Crystal record: Li2BaSnSTeSe2 (Cm)

This crystal was derived from Li2BaSiSSe3 (Cm) by replacing 33.3% of the Se by Te in an ordered pattern, then replacing Si by Sn.

VASP relaxed the cell in HSE06, with PBE PAW potentials (Li_sv, S, Se, Sn_d, Te_GW, Ba_sv_GW), a 520 eV cutoff, Gaussian smearing of 0.02 eV, 25% exact exchange screened at 0.2 1/Å, and energies, forces and stresses corrected to twice the k-points along each axis by r2SCAN's change. A copy was also relaxed with r2SCAN (VASP) and the machine-learned potential MACE-MPA-0.

Computing times, on virtual CPUs of a shared Intel Xeon server
Method | k-points | One run
HSE06 (VASP) | 3×3×3 | not given
r2SCAN (VASP) | 5×5×5 | not given
MS2 (GPAW) | 5×5×5 | 4.5 min on 2 CPUs
TASK (GPAW) | 5×5×5 | 3.1 min on 2 CPUs
HSEsol (VASP) | 3×3×3 | not given
MACE-MPA-0 | n/a | under 1 s on 1 CPU
One run is the wall time to compute the 8-atom cell from scratch, at fixed geometry with those k-points, plus any analysis of its bands, orbitals and charges, which differs between methods. Semilocal runs correct the energies, forces and stresses of HSE06 (VASP) for a coarse k-mesh, and a single run's time leaves them out.

Spin-orbit coupling is left out of the properties listed below, though the crystal holds Te. The formation energy's elemental references include the S8 molecule. The HSE06 k-mesh is coarse, which can put its gap about 0.05 eV off.

{"space_group": "Cm (No. 8)", "abc_angstrom": [8.824, 9.937, 6.655], "angles": [90, 129.66, 90], "sites": [["Li", "4b", 0.0163, 0.2277, 0.004], ["Sn", "2a", 0.9842, 0, 0.4652], ["S", "2a", 0.9596, 0, 0.0845], ["Te", "2a", 0.3698, 0, 0.904], ["Se", "4b", 0.3272, 0.2945, 0.4886], ["Ba", "2a", 0.5287, 0, 0.5308]]}

Property | Method and value
Band gap (eV) | HSE06 gives 2.31, r2SCAN gives 1.77
Formation energy (eV/atom) | HSE06 gives −1.255, r2SCAN gives −1.312, MACE-MPA-0 gives −1.127
Volume per atom (Å³) | HSE06 gives 28.08, r2SCAN gives 28.17, MACE-MPA-0 gives 28.69
Bulk modulus (GPa) | MACE-MPA-0 gives 27

In HSE06 the gap is direct. LDA in the program GPAW disagrees on the band gap, giving 1.18 eV.

At 0 K, MACE-MPA-0 finds no imaginary vibration in a supercell of 64 atoms.